Relaxed structures from a DFT study of a vacancy on N's site in Si3N4 (P63/m); 6h N site

They can include metastable forms, forms that only their symmetry keeps from distorting, and reference structures, such as a clean host or a free molecule. Many lattices were held, and may come from another functional.

A supercell with the defect (47 N and 36 Si atoms, charge +1), relaxed in r2SCAN:
83
Lattice="3.8027 -6.5864 5.8111 -7.6053 0 5.8111 -3.8027 -6.5864 -5.8111" pbc="T T T"
N -2.78 -8.768 -2.18
N -6.197 -6.38 -2.174
N -2.423 -4.614 -2.192
N -0.983 -11.029 -0.721
Si -3.589 -9.262 -0.727
N -5.17 -8.556 -0.723
N -9.049 -6.779 -0.707
N -1.406 -6.792 -0.73
Si -6.215 -5.435 -0.721
Si -1.582 -5.065 -0.727
N -4.82 -4.409 -0.731
N -1.377 -1.978 -0.728
Si -0.275 -10.459 0.724
N -7.604 -8.779 0.729
N -2.76 -8.78 0.726
N 0.029 -8.786 0.721
Si -6.01 -8.108 0.726
Si -8.991 -7.757 0.725
Si -1.38 -7.734 0.724
N -6.198 -6.382 0.726
N -2.426 -4.617 0.721
Si -4.01 -3.909 0.727
N -3.803 -2.195 0.728
Si -2.209 -1.531 0.728
Si -2.423 -12.038 2.178
Si -5.379 -11.645 2.18
N -3.784 -10.975 2.188
N -0.983 -11.031 2.168
Si -3.587 -9.256 2.18
N -5.171 -8.555 2.178
N -9.049 -6.781 2.159
N -1.401 -6.794 2.176
Si -6.212 -5.434 2.174
Si 1.387 -5.429 2.179
Si -9.183 -5.064 2.173
Si -1.589 -5.066 2.177
N -7.608 -4.384 2.158
N -4.822 -4.404 2.18
N 0.004 -4.395 2.177
Si -7.388 -2.66 2.176
Si 0.208 -2.68 2.179
N -1.374 -1.972 2.183
N -6.219 -11.186 3.644
Si -7.805 -10.489 3.621
Si -0.2 -10.495 3.638
N -7.61 -8.771 3.626
N -2.776 -8.764 3.632
N 0.001 -8.784 3.623
Si -6.013 -8.101 3.626
Si 1.594 -8.112 3.632
Si -8.999 -7.738 3.629
Si -1.376 -7.737 3.633
N -6.197 -6.378 3.628
N 1.422 -6.387 3.628
N -2.422 -4.611 3.63
Si -4.009 -3.907 3.634
N -6.59 -2.171 3.631
N -3.807 -2.185 3.645
Si -2.209 -1.522 3.636
Si -5.192 -1.149 3.631
Si -5.381 -11.648 5.091
N -3.805 -10.968 5.105
Si -3.584 -9.244 5.085
N -5.181 -8.569 5.083
N -1.4 -6.787 5.084
Si 1.38 -5.453 5.084
Si -6.215 -5.426 5.081
Si -1.583 -5.062 5.083
N -7.6 -4.392 5.073
N -4.813 -4.411 5.086
N 0.017 -4.393 5.084
Si -7.396 -2.677 5.084
N -2.783 -8.748 6.537
Si -5.989 -8.086 6.534
Si -1.374 -7.733 6.539
N -6.188 -6.376 6.535
N 1.414 -6.39 6.538
N -2.413 -4.606 6.541
Si -4.005 -3.914 6.537
N -6.588 -2.184 6.537
N -5.183 -8.577 7.983
N -1.406 -6.783 7.996
N -4.811 -4.414 7.993

A supercell with the defect (119 N and 90 Si atoms, charge +1), relaxed in r2SCAN:
209
Lattice="0 -13.1728 0 -11.408 -6.5864 0 0 0 -14.5277" pbc="T T T"
N -11.38 -15.378 -13.802
N -6.589 -15.335 -13.802
Si -9.794 -14.674 -13.802
Si -5.178 -14.322 -13.802
N -9.992 -12.965 -13.802
N -2.392 -12.98 -13.802
N -6.222 -11.196 -13.802
Si -7.812 -10.502 -13.802
Si -0.278 -10.464 -13.802
N -10.394 -8.772 -13.802
N -7.607 -8.78 -13.802
N -2.763 -8.784 -13.802
Si -6.013 -8.108 -13.802
Si -8.995 -7.76 -13.802
Si -1.382 -7.738 -13.802
N -6.207 -6.382 -13.802
N -2.432 -4.625 -13.802
Si -4.014 -3.914 -13.802
N -3.805 -2.199 -13.802
Si -2.212 -1.535 -13.802
Si -9.187 -18.238 -12.352
N -7.614 -17.555 -12.372
N -8.988 -15.161 -12.352
N -3.791 -10.979 -12.35
N -0.988 -11.034 -12.358
N -5.172 -8.551 -12.351
N -9.053 -6.782 -12.369
N -1.403 -6.799 -12.351
Si -6.219 -5.435 -12.353
Si -7.39 -15.832 -12.349
N -5.206 -13.375 -12.348
Si -10.023 -12.015 -12.346
Si -2.43 -12.042 -12.349
Si -5.391 -11.651 -12.347
N -8.621 -10.997 -12.35
Si -11.202 -9.268 -12.348
Si -3.591 -9.262 -12.346
Si -1.593 -5.071 -12.349
N -4.828 -4.409 -12.349
N -0.001 -4.397 -12.35
N -1.377 -1.977 -12.349
N -10.03 -17.783 -10.909
N -6.588 -15.345 -10.898
Si -9.818 -14.692 -10.893
Si -5.181 -14.326 -10.894
N -9.992 -12.97 -10.898
N -2.389 -12.973 -10.895
N -6.227 -11.193 -10.897
Si -7.815 -10.493 -10.897
Si -0.205 -10.495 -10.887
N -10.396 -8.762 -10.898
N -7.613 -8.769 -10.911
N -2.779 -8.77 -10.898
N -0.002 -8.784 -10.906
Si -6.016 -8.101 -10.897
Si -9.002 -7.739 -10.894
Si -1.384 -7.742 -10.892
N -6.207 -6.375 -10.901
N -2.43 -4.624 -10.899
Si -4.013 -3.914 -10.894
N -3.804 -2.198 -10.898
Si -2.211 -1.527 -10.893
N -7.604 -17.56 -9.456
Si -9.191 -18.237 -9.442
Si -7.396 -15.843 -9.442
N -8.984 -15.146 -9.445
N -5.213 -13.377 -9.444
Si -10.023 -12.017 -9.443
Si -2.423 -12.02 -9.441
Si -5.395 -11.652 -9.442
N -8.622 -10.993 -9.446
N -3.802 -10.978 -9.446
N -1.015 -11.002 -9.448
Si -11.2 -9.263 -9.441
Si -3.595 -9.261 -9.442
N -5.178 -8.55 -9.447
N -9.023 -6.787 -9.448
N -1.409 -6.794 -9.444
Si -6.222 -5.429 -9.443
Si -1.592 -5.069 -9.443
N -4.82 -4.412 -9.444
N 0.001 -4.393 -9.447
N -1.376 -1.974 -9.442
N -10.032 -17.786 -7.994
N -6.589 -15.346 -7.991
Si -9.818 -14.69 -7.989
Si -5.184 -14.327 -7.99
N -9.995 -12.966 -7.991
N -2.392 -12.967 -7.991
N -6.23 -11.2 -7.991
Si -7.815 -10.496 -7.99
Si -0.21 -10.497 -7.989
N -10.391 -8.761 -7.992
N -7.607 -8.778 -7.995
N -2.786 -8.763 -7.991
N -0.001 -8.781 -7.994
Si -6.015 -8.102 -7.991
Si -8.99 -7.74 -7.99
Si -1.384 -7.742 -7.989
N -6.2 -6.377 -7.992
N -2.427 -4.618 -7.991
Si -4.011 -3.912 -7.99
N -3.804 -2.195 -7.992
Si -2.212 -1.52 -7.989
Si -9.196 -18.238 -6.538
N -7.606 -17.561 -6.538
Si -7.397 -15.844 -6.538
N -8.982 -15.143 -6.538
N -5.213 -13.377 -6.538
Si -10.024 -12.015 -6.538
Si -2.422 -12.018 -6.538
Si -5.395 -11.653 -6.538
N -8.623 -10.993 -6.538
N -3.803 -10.977 -6.538
N -1.017 -10.999 -6.538
Si -11.199 -9.261 -6.538
Si -3.595 -9.26 -6.538
N -5.179 -8.552 -6.538
N -9.018 -6.79 -6.538
N -1.41 -6.793 -6.538
Si -6.224 -5.429 -6.538
Si -1.591 -5.067 -6.538
N -4.821 -4.411 -6.538
N 0.001 -4.391 -6.538
N -1.376 -1.97 -6.538
N -10.032 -17.786 -5.081
N -6.589 -15.346 -5.084
Si -9.818 -14.69 -5.086
Si -5.184 -14.327 -5.086
N -9.995 -12.966 -5.084
N -2.392 -12.967 -5.085
N -6.23 -11.2 -5.084
Si -7.815 -10.496 -5.085
Si -0.21 -10.497 -5.086
N -10.391 -8.761 -5.084
N -7.607 -8.778 -5.08
N -2.786 -8.763 -5.084
N -0.001 -8.781 -5.081
Si -6.015 -8.102 -5.085
Si -8.99 -7.74 -5.085
Si -1.384 -7.742 -5.086
N -6.2 -6.377 -5.083
N -2.427 -4.618 -5.084
Si -4.011 -3.912 -5.086
N -3.804 -2.195 -5.084
Si -2.212 -1.52 -5.086
Si -9.191 -18.237 -3.634
N -7.604 -17.56 -3.62
Si -7.396 -15.843 -3.634
N -8.984 -15.146 -3.631
N -5.213 -13.377 -3.631
Si -10.023 -12.017 -3.633
Si -2.423 -12.02 -3.634
Si -5.395 -11.652 -3.633
N -8.622 -10.993 -3.629
N -3.802 -10.978 -3.629
N -1.015 -11.002 -3.628
Si -11.2 -9.263 -3.635
Si -3.595 -9.261 -3.634
N -5.178 -8.55 -3.628
N -9.023 -6.787 -3.628
N -1.409 -6.794 -3.631
Si -6.222 -5.429 -3.633
Si -1.592 -5.069 -3.633
N -4.82 -4.412 -3.632
N 0.001 -4.393 -3.628
N -1.376 -1.974 -3.633
N -10.03 -17.783 -2.166
N -6.588 -15.345 -2.178
Si -9.818 -14.692 -2.183
Si -5.181 -14.326 -2.181
N -9.992 -12.97 -2.177
N -2.389 -12.973 -2.18
N -6.227 -11.193 -2.178
Si -7.815 -10.493 -2.178
Si -0.205 -10.495 -2.188
N -10.396 -8.762 -2.177
N -7.613 -8.77 -2.165
N -2.779 -8.77 -2.178
N -0.002 -8.784 -2.17
Si -6.016 -8.101 -2.178
Si -9.002 -7.739 -2.182
Si -1.384 -7.742 -2.183
N -6.207 -6.375 -2.175
N -2.43 -4.624 -2.177
Si -4.013 -3.914 -2.181
N -3.804 -2.198 -2.177
Si -2.211 -1.527 -2.182
Si -9.187 -18.238 -0.723
N -7.614 -17.555 -0.703
Si -7.39 -15.832 -0.727
N -8.988 -15.161 -0.723
N -5.206 -13.375 -0.727
Si -10.023 -12.015 -0.73
Si -2.43 -12.042 -0.727
Si -5.391 -11.651 -0.729
N -8.621 -10.997 -0.726
N -3.791 -10.979 -0.725
N -0.988 -11.034 -0.717
Si -11.202 -9.268 -0.728
Si -3.591 -9.262 -0.729
N -5.172 -8.551 -0.725
N -9.053 -6.782 -0.706
N -1.403 -6.799 -0.724
Si -6.219 -5.435 -0.723
Si -1.593 -5.071 -0.727
N -4.828 -4.409 -0.726
N -0.001 -4.397 -0.725
N -1.377 -1.977 -0.727

A supercell with the defect (47 N and 36 Si atoms, charge +1), relaxed in HSE06:
83
Lattice="3.7991 -6.5802 5.8041 -7.5982 0 5.8041 -3.7991 -6.5802 -5.8041" pbc="T T T"
N -2.78 -8.761 -2.178
N -6.195 -6.378 -2.171
N -2.425 -4.609 -2.199
N -0.992 -11.019 -0.721
Si -3.587 -9.256 -0.728
N -5.167 -8.55 -0.722
N -9.044 -6.773 -0.705
N -1.413 -6.782 -0.732
Si -6.214 -5.432 -0.72
Si -1.587 -5.056 -0.733
N -4.819 -4.408 -0.731
N -1.379 -1.979 -0.728
Si -0.325 -10.427 0.723
N -7.6 -8.773 0.729
N -2.754 -8.779 0.725
N 0.022 -8.772 0.719
Si -6.008 -8.103 0.725
Si -8.985 -7.751 0.724
Si -1.384 -7.717 0.723
N -6.195 -6.379 0.725
N -2.428 -4.611 0.717
Si -4.012 -3.906 0.725
N -3.804 -2.194 0.726
Si -2.21 -1.534 0.727
Si -2.431 -12.032 2.177
Si -5.381 -11.634 2.184
N -3.786 -10.966 2.187
N -0.993 -11.021 2.167
Si -3.586 -9.251 2.179
N -5.168 -8.549 2.176
N -9.044 -6.775 2.155
N -1.407 -6.784 2.174
Si -6.211 -5.431 2.172
Si 1.381 -5.426 2.177
Si -9.178 -5.058 2.156
Si -1.592 -5.057 2.173
N -7.603 -4.381 2.154
N -4.821 -4.402 2.177
N 0.001 -4.392 2.175
Si -7.382 -2.662 2.173
Si 0.207 -2.679 2.176
N -1.376 -1.973 2.18
N -6.218 -11.177 3.65
Si -7.802 -10.48 3.618
Si -0.205 -10.485 3.632
N -7.607 -8.764 3.624
N -2.776 -8.756 3.628
N -0.005 -8.776 3.616
Si -6.01 -8.097 3.623
Si 1.589 -8.109 3.626
Si -8.993 -7.729 3.623
Si -1.379 -7.728 3.629
N -6.194 -6.375 3.624
N 1.416 -6.385 3.623
N -2.425 -4.605 3.626
Si -4.011 -3.903 3.63
N -6.586 -2.169 3.627
N -3.807 -2.184 3.641
Si -2.21 -1.525 3.632
Si -5.189 -1.147 3.629
Si -5.379 -11.637 5.098
N -3.803 -10.96 5.101
Si -3.582 -9.24 5.08
N -5.18 -8.566 5.078
N -1.402 -6.78 5.078
Si 1.369 -5.454 5.077
Si -6.215 -5.423 5.074
Si -1.588 -5.056 5.078
N -7.597 -4.389 5.065
N -4.814 -4.409 5.08
N 0.012 -4.391 5.079
Si -7.391 -2.676 5.077
N -2.783 -8.739 6.529
Si -5.985 -8.081 6.526
Si -1.376 -7.725 6.532
N -6.186 -6.372 6.527
N 1.408 -6.388 6.53
N -2.417 -4.603 6.536
Si -4.007 -3.911 6.529
N -6.584 -2.184 6.529
N -5.182 -8.574 7.973
N -1.408 -6.776 7.987
N -4.811 -4.412 7.985

A supercell with the defect (47 N and 36 Si atoms, charge +1), relaxed in PBEsol:
83
Lattice="3.8129 -6.6042 5.8211 -7.6259 0 5.8211 -3.8129 -6.6042 -5.8211" pbc="T T T"
N -2.78 -8.791 -2.185
N -6.224 -6.41 -2.177
N -2.441 -4.618 -2.199
N -1 -11.065 -0.723
Si -3.59 -9.29 -0.729
N -5.18 -8.589 -0.724
N -9.077 -6.785 -0.706
N -1.412 -6.799 -0.732
Si -6.247 -5.461 -0.722
Si -1.596 -5.066 -0.732
N -4.85 -4.425 -0.732
N -1.378 -1.995 -0.729
Si -0.299 -10.483 0.725
N -7.629 -8.804 0.731
N -2.756 -8.807 0.727
N 0.027 -8.81 0.721
Si -6.026 -8.143 0.727
Si -9.013 -7.769 0.726
Si -1.378 -7.745 0.725
N -6.224 -6.412 0.728
N -2.445 -4.621 0.72
Si -4.039 -3.919 0.728
N -3.819 -2.201 0.73
Si -2.215 -1.55 0.729
Si -2.443 -12.083 2.182
Si -5.402 -11.664 2.188
N -1 -11.069 2.173
N -3.797 -11.004 2.193
Si -3.588 -9.284 2.184
N -5.181 -8.588 2.182
N -9.077 -6.787 2.161
N -1.405 -6.802 2.179
Si -6.242 -5.459 2.178
Si 1.379 -5.455 2.183
Si -9.223 -5.061 2.164
Si -1.602 -5.068 2.179
N -7.632 -4.397 2.162
N -4.851 -4.419 2.184
N 0 -4.408 2.18
Si -7.398 -2.672 2.18
Si 0.217 -2.691 2.183
N -1.375 -1.989 2.187
Si -7.843 -10.515 3.627
Si -0.218 -10.523 3.644
N -7.637 -8.794 3.632
N -2.776 -8.786 3.638
N -0.005 -8.809 3.629
Si -6.03 -8.137 3.632
Si 1.598 -8.15 3.638
Si -9.021 -7.746 3.633
Si -1.376 -7.748 3.64
N -6.221 -6.408 3.635
N 1.418 -6.419 3.633
N -2.44 -4.614 3.636
Si -4.037 -3.915 3.64
N -6.601 -2.174 3.638
Si -2.215 -1.54 3.643
Si -5.203 -1.14 3.64
N -6.247 -11.206 3.654
N -3.823 -2.19 3.653
Si -5.411 -11.663 5.113
N -3.82 -10.999 5.116
Si -3.584 -9.274 5.094
N -5.194 -8.608 5.092
N -1.404 -6.794 5.093
Si -6.244 -5.452 5.089
Si 1.371 -5.481 5.092
Si -1.596 -5.063 5.092
N -7.624 -4.405 5.08
N -4.841 -4.426 5.095
N 0.014 -4.406 5.093
Si -7.408 -2.687 5.093
N -2.784 -8.768 6.549
Si -6.003 -8.12 6.545
N -6.212 -6.405 6.546
N 1.41 -6.421 6.549
Si -4.032 -3.923 6.548
N -6.599 -2.19 6.548
Si -1.374 -7.743 6.551
N -2.43 -4.608 6.554
N -5.196 -8.617 7.997
N -1.41 -6.789 8.011
N -4.839 -4.43 8.007
